PrCr2Sb (I41/amd)

The starting structure is that of MgLaSi2 (I41/amd), with La replaced by Pr, Si replaced by Cr, and Mg replaced by Sb.

Method
VASP relaxed the atoms and the lattice in PBE, with PBE PAW potentials (Cr_pv, Sb, Pr_3), a 520 eV cutoff, Gaussian smearing of 0.1 eV and 6×6×6 k-points along the computed cell's own vectors. The spins are collinear and spin–orbit coupling is left out, so no moment has an orbital part. An atom's moment is the part within a sphere round it, so the atoms' moments needn't add up to the cell's. In a test, such moments on V to Ni lay typically 0.2 to 0.4 μB from measured ordered moments. In a test, a search of spin orders like the one below ended with antiparallel spins for three in four known antiferromagnets, and with parallel ones for seven in eight ferromagnets.

Computing times, on virtual CPUs of a shared Intel Xeon server
Method | k-points | Work | Runs | Total CPU time
PBE (VASP) | 6×6×6 | 1 cell of 16 atoms, relaxed | 13 | 12 h
A total includes any relaxation, mostly from another method's geometry, and further runs for band edges, spin states, other properties or references, whose cells and meshes can differ.

A machine-learned potential finds that the relaxed structure, once disturbed, distorts and gains about 7 meV per atom or more. The atoms moved far, or the cell changed much in shape, as it relaxed. So its bonds may not be those of the starting structure. The 4f electrons of Pr are frozen in the core, as in Pr³⁺, so no computed moment includes theirs. By Hund's rules the free ion has 3.2 μB, from spin and orbit together, and a crystal's field can lower that. The PBE formation energy is against the pure elements, each relaxed by the same method, and has no fitted corrections. In a test on known compounds, such values lay typically 0.05 eV per atom from measured enthalpies, and over 0.18 in one case of ten.

Results
Net spin moment of the 16-atom cell, without the 4f electrons of Pr: PBE gives 0.00 μB
Formation energy: PBE gives 0.209 eV/atom
Volume: PBE gives 22.69 Å³ per atom

In PBE the state given has antiparallel spins that cancel, and no gap or one of under 0.1 eV. Its spins started with sizes of 3 μB on Cr. The crystal was first relaxed from a start with parallel spins, and two other patterns of signs were then tried at that geometry. The lower lay 70 meV per atom of Cr below the first state, so it was relaxed in its turn and is the one given. The first had no atom with a moment of 0.1 μB or more, with a net moment of 0.04 μB for this cell. An order that wasn't tried may lie lower. The relaxation kept the symmetry of the atoms and their starting spins. Any distortions of under 0.02 Å were then averaged out.

As the formation energy is positive, the crystal is unstable against its elements in this method.

Structure
The crystal is tetragonal (I41/amd). Its 16-atom cell in POSCAR format:
PrCr2Sb
1.0
0 -4.8137 0
-4.8137 0 0
2.4068 -2.4068 -15.6707
Cr Sb Pr
8 4 4
Direct
0.1408 0.3592 0.7185
0.3592 0.1408 0.2815
0.2952 0.2048 0.4097
0.2048 0.2952 0.5903
0.6092 0.3908 0.7815
0.3908 0.6092 0.2185
0.4548 0.5452 0.0903
0.5452 0.4548 0.9097
0.4996 0.0004 0.0008
0.0004 0.4996 0.9992
0.7496 0.2504 0.5008
0.2504 0.7496 0.4992
0.6756 0.8244 0.6488
0.9256 0.0744 0.1488
0.8244 0.6756 0.3512
0.0744 0.9256 0.8512

Spin moments in μB, without the 4f electrons of Pr, in the same order of atoms:
PBE: 2.42 −2.42 2.27 −2.27 −2.42 2.42 −2.27 2.27 0.00 0.00 0.00 0.00 0.01 0.01 −0.01 −0.01